Sr3Au2Ga4 (C2/m)

The starting structure is a calculated one from the Alexandria database (agm005609687).

Method
The geometry is from r2SCAN (our DFT code, 500 eV cutoff) under symmetry constraints. Values from PBEsol (our DFT code) and the machine-learned potential MACE-MPA-0 follow a separate relaxation.

Computing times, on virtual CPUs of a shared Intel Xeon server
Method | k-points | One run
r2SCAN (our DFT code) | 7×7×4 | 1.8 min on 1 CPU
r2SCAN (VASP) | 7×7×4 | not given
PBEsol (our DFT code) | 7×7×4 | 82 s on 1 CPU
HSE06 (our DFT code) | 7×7×4 | 63 s on 8 CPUs
HSEsol (our DFT code) | 7×7×4 | 65 s on 8 CPUs
MACE-MPA-0 | n/a | under 1 s on 1 CPU
One run is the wall time to compute the 9-atom cell from scratch, at fixed geometry with those k-points, plus any analysis of its bands, orbitals and charges, which differs between methods.

The density of states is a broadened average over interpolated bands, and can be 20% or more from the value at the Fermi level itself.

Properties
Property | Method and value
Formation energy (eV/atom) | r2SCAN gives −0.661, PBEsol gives −0.599, MACE-MPA-0 gives −0.601
Volume per atom (Å³) | r2SCAN gives 25.06, PBEsol gives 23.91, MACE-MPA-0 gives 24.95
Bulk modulus (GPa) | PBEsol gives 42, MACE-MPA-0 gives 39
Density of states at E_F (states/eV per atom) | r2SCAN gives 0.47, PBEsol gives 0.49
Shear modulus (GPa) | PBEsol gives 24, MACE-MPA-0 gives 23

It has no band gap in r2SCAN. It has none in HSE06 or HSEsol either.

Stability
At 0 K, PBEsol finds a vibration that is very soft or unstable.

Structure
The crystal is monoclinic (C2/m). Its primitive cell in JSON:
{"lattice_angstrom": [[5.8199, -2.2373, 0.1112], [5.8199, 2.2373, 0.1112], [-2.5243, 0.0, 8.612]], "species": ["Ga", "Ga", "Ga", "Ga", "Sr", "Sr", "Sr", "Au", "Au"], "fractional": [[0.0412, 0.0412, 0.3793], [0.9588, 0.9588, 0.6207], [0.2691, 0.2691, 0.9361], [0.7309, 0.7309, 0.0639], [0.0, 0.0, 0.0], [0.3258, 0.3258, 0.3396], [0.6742, 0.6742, 0.6604], [0.3927, 0.3927, 0.7259], [0.6073, 0.6073, 0.2741]]}